Crystal record: Mg3La3PdIn2 (P-62m)

The starting structure is a calculated one from the Open Quantum Materials Database.

Our DFT code relaxed the cell in r2SCAN, with our DFT code's soft PAW datasets, plane waves to 500 eV, Gaussian smearing of 0.1 eV. That geometry also served for the hybrid HSE06 (our DFT code). A copy was also relaxed with PBEsol (our DFT code) and the machine-learned potential MACE-MPA-0.

Computing times, on virtual CPUs of a shared AMD EPYC server
Method | k-points | One run
r2SCAN (our DFT code) | 5×5×7 | 95 s on 1 CPU
r2SCAN (VASP) | 5×5×7 | not given
PBEsol (our DFT code) | 5×5×7 | 39 s on 1 CPU
r2SCAN+SOC (our DFT code) | 5×5×7 | 2 min on 2 CPUs
r2SCAN-L (VASP) | 5×5×7 | not given
HSE06 (our DFT code) | 5×5×7 | 2.8 min on 6 CPUs
MACE-MPA-0 | n/a | under 1 s on 1 CPU
One run is the wall time to compute the 9-atom cell from scratch, at fixed geometry with those k-points, plus any analysis of its bands, orbitals and charges, which differs between methods.

HSE06 tends to make a metal's bands too wide and its moments too large, so a GGA is often nearer to measurement. The density of states is a broadened average over interpolated bands, and can be 20% or more from the value at the Fermi level itself.

data_Mg3La3PdIn2
_symmetry_space_group_name_H-M 'P-62m'
_symmetry_Int_Tables_number 189
_cell_length_a 7.715
_cell_length_b 7.715
_cell_length_c 4.766
_cell_angle_alpha 90
_cell_angle_beta 90
_cell_angle_gamma 120
loop_
_atom_site_label
_atom_site_fract_x
_atom_site_fract_y
_atom_site_fract_z
Mg1 0 0.2287 0.5
Pd1 0 0 0
In1 0.3333 0.6667 0.5
La1 0 0.6004 0

Property | Method and value
Formation energy (eV/atom) | r2SCAN gives −0.552, PBEsol gives −0.475, MACE-MPA-0 gives −0.508
Volume per atom (Å³) | r2SCAN gives 27.30, PBEsol gives 26.20, MACE-MPA-0 gives 27.42
Bulk modulus (GPa) | PBEsol gives 53, MACE-MPA-0 gives 51
Density of states at E_F (states/eV per atom) | r2SCAN gives 0.84, HSE06 gives 0.69, PBEsol gives 0.93
Shear modulus (GPa) | PBEsol gives 25, MACE-MPA-0 gives 29
Debye temperature from elasticity (K) | PBEsol gives 230, MACE-MPA-0 gives 252
Highest phonon at Γ (cm⁻¹) | PBEsol gives 255, MACE-MPA-0 gives 224

It has no band gap in r2SCAN, and the states at the Fermi level are mainly La d and In p. It has none in HSE06 either.

At 0 K, PBEsol finds no imaginary vibration at the zone centre.